Relaxed structures: BaSr3H4N4

In BaSr3H4N4, every N atom was replaced by P or As. Each began in the structure of BaSr3H4N4, and the atoms and the lattice relaxed within its symmetry.

BaSr3H4N4 (Imm2), relaxed in LDA (VASP):
{"group": "Imm2", "cell": {"a": 5.214, "b": 10.959, "c": 6.241}, "sites": [["Ba", "2a", 0, 0, 0.8056], ["H", "2a", 0, 0, 0.3761], ["H", "2b", 0, 0.5, 0.3547], ["H", "4d", 0, 0.2385, 0.6385], ["N", "2a", 0, 0, 0.2085], ["N", "2b", 0, 0.5, 0.1873], ["N", "4d", 0, 0.2573, 0.8029], ["Sr", "2b", 0, 0.5, 0.8069], ["Sr", "4d", 0, 0.2471, 0.189]]}

BaSr3H4N4 (Imm2), relaxed in r2SCAN+D4 (our DFT code):
{"group": "Imm2", "cell": {"a": 5.305, "b": 11.127, "c": 6.362}, "sites": [["Ba", "2a", 0, 0, 0.1955], ["H", "2a", 0, 0, 0.6303], ["H", "2b", 0, 0.5, 0.65], ["H", "4d", 0, 0.2419, 0.3561], ["N", "2a", 0, 0, 0.7931], ["N", "2b", 0, 0.5, 0.8127], ["N", "4d", 0, 0.2577, 0.1956], ["Sr", "2b", 0, 0.5, 0.1916], ["Sr", "4d", 0, 0.247, 0.8117]]}

BaSr3H4N4 (Imm2), relaxed in MS-PBEl (VASP):
{"group": "Imm2", "cell": {"a": 5.326, "b": 11.268, "c": 6.568}, "sites": [["Ba", "2a", 0, 0, 0.1911], ["H", "2a", 0, 0, 0.6413], ["H", "2b", 0, 0.5, 0.6573], ["H", "4d", 0, 0.244, 0.3475], ["N", "2a", 0, 0, 0.8004], ["N", "2b", 0, 0.5, 0.816], ["N", "4d", 0, 0.2572, 0.1902], ["Sr", "2b", 0, 0.5, 0.1866], ["Sr", "4d", 0, 0.2469, 0.8159]]}

BaSr3H4N4 (Imm2), relaxed in SCAN (VASP):
{"group": "Imm2", "cell": {"a": 5.312, "b": 11.152, "c": 6.391}, "sites": [["Ba", "2a", 0, 0, 0.1957], ["H", "2a", 0, 0, 0.6326], ["H", "2b", 0, 0.5, 0.65], ["H", "4d", 0, 0.2426, 0.3551], ["N", "2a", 0, 0, 0.7949], ["N", "2b", 0, 0.5, 0.8122], ["N", "4d", 0, 0.2578, 0.1949], ["Sr", "2b", 0, 0.5, 0.1909], ["Sr", "4d", 0, 0.2468, 0.8118]]}

BaSr3H4N4 (Imm2), relaxed in HSE06 (our DFT code):
{"group": "Imm2", "cell": {"a": 5.288, "b": 11.132, "c": 6.478}, "sites": [["Ba", "2a", 0, 0, 0.8073], ["H", "2a", 0, 0, 0.3621], ["H", "2b", 0, 0.5, 0.3451], ["H", "4d", 0, 0.2465, 0.6496], ["N", "2a", 0, 0, 0.2026], ["N", "2b", 0, 0.5, 0.1859], ["N", "4d", 0, 0.2575, 0.808], ["Sr", "2b", 0, 0.5, 0.8136], ["Sr", "4d", 0, 0.2469, 0.1841]]}

BaSr3H4N4 (Imm2), relaxed in rev-vdW-DF2 (CP2K):
{"group": "Imm2", "cell": {"a": 5.359, "b": 11.231, "c": 6.416}, "sites": [["Ba", "2a", 0, 0, 0.1978], ["H", "2a", 0, 0, 0.6291], ["H", "2b", 0, 0.5, 0.649], ["H", "4d", 0, 0.2438, 0.3571], ["N", "2a", 0, 0, 0.7934], ["N", "2b", 0, 0.5, 0.8135], ["N", "4d", 0, 0.2581, 0.1943], ["Sr", "2b", 0, 0.5, 0.1919], ["Sr", "4d", 0, 0.2469, 0.8112]]}

BaSr3H4P4 (Imm2), unstable to distortion according to a learned potential, relaxed in PBEsol (our DFT code):
{"group": "Imm2", "cell": {"a": 6.195, "b": 12.569, "c": 6.832}, "sites": [["Ba", "2a", 0, 0, 0.8024], ["H", "2a", 0, 0, 0.4395], ["H", "2b", 0, 0.5, 0.3991], ["H", "4d", 0, 0.1845, 0.6], ["P", "2a", 0, 0, 0.2305], ["P", "2b", 0, 0.5, 0.1883], ["P", "4d", 0, 0.2583, 0.763], ["Sr", "2b", 0, 0.5, 0.77], ["Sr", "4d", 0, 0.2487, 0.2221]]}

BaSr3H4P4 (Imm2), unstable to distortion according to a learned potential, relaxed in LDA (VASP):
{"group": "Imm2", "cell": {"a": 6.152, "b": 12.438, "c": 6.704}, "sites": [["Ba", "2a", 0, 0, 0.1961], ["H", "2a", 0, 0, 0.5538], ["H", "2b", 0, 0.5, 0.5969], ["H", "4d", 0, 0.1808, 0.4044], ["P", "2a", 0, 0, 0.7658], ["P", "2b", 0, 0.5, 0.8112], ["P", "4d", 0, 0.2586, 0.2436], ["Sr", "2b", 0, 0.5, 0.2316], ["Sr", "4d", 0, 0.2494, 0.7742]]}

BaSr3H4P4 (Imm2), unstable to distortion according to a learned potential, relaxed in MS-PBEl (VASP):
{"group": "Imm2", "cell": {"a": 6.295, "b": 12.883, "c": 7.157}, "sites": [["Ba", "2a", 0, 0, 0.2001], ["H", "2a", 0, 0, 0.5782], ["H", "2b", 0, 0.5, 0.6097], ["H", "4d", 0, 0.1941, 0.389], ["P", "2a", 0, 0, 0.7773], ["P", "2b", 0, 0.5, 0.81], ["P", "4d", 0, 0.2576, 0.2239], ["Sr", "2b", 0, 0.5, 0.2247], ["Sr", "4d", 0, 0.2462, 0.787]]}

BaSr3H4P4 (Imm2), unstable to distortion according to a learned potential, relaxed in HSE06 (our DFT code):
{"group": "Imm2", "cell": {"a": 6.248, "b": 12.734, "c": 7.018}, "sites": [["Ba", "2a", 0, 0, 0.1999], ["H", "2a", 0, 0, 0.5714], ["H", "2b", 0, 0.5, 0.606], ["H", "4d", 0, 0.1915, 0.3937], ["P", "2a", 0, 0, 0.7737], ["P", "2b", 0, 0.5, 0.8096], ["P", "4d", 0, 0.2581, 0.2287], ["Sr", "2b", 0, 0.5, 0.2264], ["Sr", "4d", 0, 0.2472, 0.7841]]}

BaSr3H4P4 (Imm2), unstable to distortion according to a learned potential, relaxed in rev-vdW-DF2 (CP2K):
{"group": "Imm2", "cell": {"a": 6.268, "b": 12.747, "c": 6.938}, "sites": [["Ba", "2a", 0, 0, 0.2005], ["H", "2a", 0, 0, 0.5657], ["H", "2b", 0, 0.5, 0.6039], ["H", "4d", 0, 0.1894, 0.3974], ["P", "2a", 0, 0, 0.7713], ["P", "2b", 0, 0.5, 0.8119], ["P", "4d", 0, 0.2593, 0.2323], ["Sr", "2b", 0, 0.5, 0.2309], ["Sr", "4d", 0, 0.2478, 0.7782]]}

BaSr3H4As4 (Imm2), unstable to distortion according to a learned potential, relaxed in PBEsol (our DFT code):
{"group": "Imm2", "cell": {"a": 6.36, "b": 12.85, "c": 6.945}, "sites": [["As", "2a", 0, 0, 0.7717], ["As", "2b", 0, 0.5, 0.8168], ["As", "4d", 0, 0.2589, 0.2365], ["Ba", "2a", 0, 0, 0.2006], ["H", "2a", 0, 0, 0.5533], ["H", "2b", 0, 0.5, 0.596], ["H", "4d", 0, 0.1799, 0.4053], ["Sr", "2b", 0, 0.5, 0.2374], ["Sr", "4d", 0, 0.2487, 0.7703]]}

BaSr3H4As4 (Imm2), unstable to distortion according to a learned potential, relaxed in LDA (VASP):
{"group": "Imm2", "cell": {"a": 6.303, "b": 12.712, "c": 6.841}, "sites": [["As", "2a", 0, 0, 0.7695], ["As", "2b", 0, 0.5, 0.8171], ["As", "4d", 0, 0.2591, 0.2406], ["Ba", "2a", 0, 0, 0.199], ["H", "2a", 0, 0, 0.5478], ["H", "2b", 0, 0.5, 0.5927], ["H", "4d", 0, 0.1771, 0.4092], ["Sr", "2b", 0, 0.5, 0.2374], ["Sr", "4d", 0, 0.2493, 0.7686]]}

BaSr3H4As4 (Imm2), unstable to distortion according to a learned potential, relaxed in MS-PBEl (VASP):
{"group": "Imm2", "cell": {"a": 6.485, "b": 13.181, "c": 7.217}, "sites": [["As", "2a", 0, 0, 0.2214], ["As", "2b", 0, 0.5, 0.186], ["As", "4d", 0, 0.2585, 0.7739], ["Ba", "2a", 0, 0, 0.7958], ["H", "2a", 0, 0, 0.4326], ["H", "2b", 0, 0.5, 0.3991], ["H", "4d", 0, 0.1878, 0.6026], ["Sr", "2b", 0, 0.5, 0.7649], ["Sr", "4d", 0, 0.2462, 0.2236]]}

BaSr3H4As4 (Imm2), unstable to distortion according to a learned potential, relaxed in SCAN (VASP):
{"group": "Imm2", "cell": {"a": 6.445, "b": 13.031, "c": 7.026}, "sites": [["As", "2a", 0, 0, 0.7739], ["As", "2b", 0, 0.5, 0.8144], ["As", "4d", 0, 0.259, 0.2336], ["Ba", "2a", 0, 0, 0.2046], ["H", "2a", 0, 0, 0.5594], ["H", "2b", 0, 0.5, 0.5973], ["H", "4d", 0, 0.1837, 0.4023], ["Sr", "2b", 0, 0.5, 0.2376], ["Sr", "4d", 0, 0.2475, 0.7705]]}

BaSr3H4As4 (Imm2), unstable to distortion according to a learned potential, relaxed in HSE06 (our DFT code):
{"group": "Imm2", "cell": {"a": 6.429, "b": 13.035, "c": 7.107}, "sites": [["As", "2a", 0, 0, 0.7745], ["As", "2b", 0, 0.5, 0.8133], ["As", "4d", 0, 0.2587, 0.2307], ["Ba", "2a", 0, 0, 0.203], ["H", "2a", 0, 0, 0.5621], ["H", "2b", 0, 0.5, 0.5988], ["H", "4d", 0, 0.1859, 0.4005], ["Sr", "2b", 0, 0.5, 0.2352], ["Sr", "4d", 0, 0.2473, 0.7753]]}

BaSr3H4As4 (Imm2), unstable to distortion according to a learned potential, relaxed in rev-vdW-DF2 (CP2K):
{"group": "Imm2", "cell": {"a": 6.44, "b": 13.055, "c": 7.079}, "sites": [["As", "2a", 0, 0, 0.7735], ["As", "2b", 0, 0.5, 0.8182], ["As", "4d", 0, 0.2599, 0.2314], ["Ba", "2a", 0, 0, 0.2027], ["H", "2a", 0, 0, 0.5574], ["H", "2b", 0, 0.5, 0.5989], ["H", "4d", 0, 0.1844, 0.4036], ["Sr", "2b", 0, 0.5, 0.2395], ["Sr", "4d", 0, 0.2479, 0.7699]]}
